Computed properties of WV3Se2Te6 (P3m1)

WV3Se2Te6 was derived from WMo3Se2Te6 (P3m1; itself made from MoTe2 by substitution) by replacing Mo by V.

Structure relaxed by rev-vdW-DF2 in the program VASP. Also run on that structure: LAK (VASP).

Computing times, on virtual CPUs of a shared server
Method | k-points | One run
rev-vdW-DF2 (VASP) | 11×11×1 | 8.1 min on 16 CPUs
LAK (VASP) | 11×11×1 | 23 min on 12 CPUs
One run is the wall time to compute the 12-atom cell from scratch, at fixed geometry with those k-points, plus any analysis of its bands, orbitals and charges, which differs between methods.

The density of states is a broadened average over interpolated bands, and can be 20% or more from the value at the Fermi level itself. The spins were started parallel, and another order may lie lower.

Trigonal, P3m1 (No. 156), with a = 3.508 Å, c = 26.748 Å
Se 1c (2/3, 1/3, 0.6838), 1c (2/3, 1/3, 0.5689)
V 1c (2/3, 1/3, 0.8670), 1b (1/3, 2/3, 0.6263), 1b (1/3, 2/3, 0.1234)
Te 1b (1/3, 2/3, 0.9330), 1b (1/3, 2/3, 0.8011), 1c (2/3, 1/3, 0.1894), 1b (1/3, 2/3, 0.4517), 1b (1/3, 2/3, 0.3146), 1c (2/3, 1/3, 0.0575)
W 1c (2/3, 1/3, 0.3832)

Property | rev-vdW-DF2 | LAK
Formation energy (eV/atom) | −0.322 | n/a
Spin moment per atom (μB) | 0.20 | 0.26
Volume per atom (Å³) | 23.75 | n/a
Density of states within 0.4 eV of E_F (states/eV per atom) | 0.54 | 0.27

It has no band gap in rev-vdW-DF2, and the states at the Fermi level are mainly V d.